W2MoPt (P4/mmm)

W2MoPt was derived from W2RuPt (P4/mmm) by replacing Ru by Mo.

How was it computed?
r2SCAN: meta-GGA DFT (our DFT code), gave the structure
HSE06: hybrid DFT (our DFT code), relaxed for itself

Computing times, on virtual CPUs of a shared AMD EPYC server
Method | k-points | One run
r2SCAN (our DFT code) | 9×9×9 | 28 s on 1 CPU
MS2 (GPAW) | 9×9×9 | not given
HSE06 (our DFT code) | 7×7×7 | 42 s on 2 CPUs
PBEsol+DMFT (w2dynamics) | 14×14×14 | not given
One run is the wall time to compute the 4-atom cell from scratch, at fixed geometry with those k-points, plus any analysis of its bands, orbitals and charges, which differs between methods. DMFT's k-points and times are for primitive cells, which can have fewer atoms, and one run covers its bands and all the iterations of its loop.

The plasma energy is the unscreened one, from the bands' slopes on the Fermi surface, which was sampled on a fine grid of its own, and not on the k-mesh. It is not the plasmon's energy, which is shifted by transitions between bands. Among metals that have been measured, Drude fits to optical data mostly come within 10% of such values for simple and noble metals. They are up to about 40% lower for transition metals and their compounds, and lower still for strongly correlated ones. The mean over directions is a root mean square. Spin-orbit coupling can matter with Pt and W: in tests on metals with 5d elements, it lowered the plasma energy by 5% typically and 17% at most. The resistivity is only the part that phonons cause in a perfect, ordered crystal, by the Boltzmann equation with harmonic phonons and no thermal expansion. In tests, half of 74 compounds measured 1.1 to 2 times r2SCAN's value, or 1.2 to 2.1 times PBEsol's, in part from their defects. A quarter measured more, carbides often several times as much, and a few about a third less than was computed. Spin-orbit coupling is left out, and can matter with Pt or W: in tests with Ta, W, Re, Ir and Pt, leaving it out put the resistivity 4 to 36% low. The mean over directions is the inverse of the mean conductivity, and is near a polycrystal's value. HSE06 tends to make a metal's bands too wide and its moments too large, so a GGA is often nearer to measurement.

Where are the atoms?
The crystal is tetragonal (P4/mmm). Its primitive cell in POSCAR format:
W2MoPt
1.0
3.9728 0 0
0 3.9728 0
0 0 3.9342
Mo W Pt
1 2 1
Direct
0 0 0
0 0.5 0.5
0.5 0 0.5
0.5 0.5 0

What is known of its stability?
At 0 K, r2SCAN finds no imaginary vibration in a supercell of 108 atoms, though the machine-learned potential PET-MAD-S 1.6 finds it unstable, with imaginary vibration in a supercell of 32 atoms (down to 69i cm⁻¹).

What does the calculation predict?
Property | Method and value
Formation energy (eV/atom) | r2SCAN gives −0.011, HSE06 gives 0.025
Volume per atom (Å³) | r2SCAN gives 15.52, HSE06 gives 15.37
Resistivity from phonons at 300 K (mean over directions), in μΩ cm | r2SCAN gives 15.3
Drude plasma energy (mean over directions), in eV | r2SCAN gives 7.36

It has no band gap in r2SCAN, and the states at the Fermi level are mainly W d and Mo d. It has none in HSE06 either. Dynamical mean-field theory (PBEsol+DMFT in w2dynamics; U = 3.2 eV and J = 0.53 eV on Mo d) describes the paramagnet at 600 K. Such results depend on U and J. The paramagnet is a Fermi liquid. It has a mass enhancement of 1.0 and no large unscreened d moment.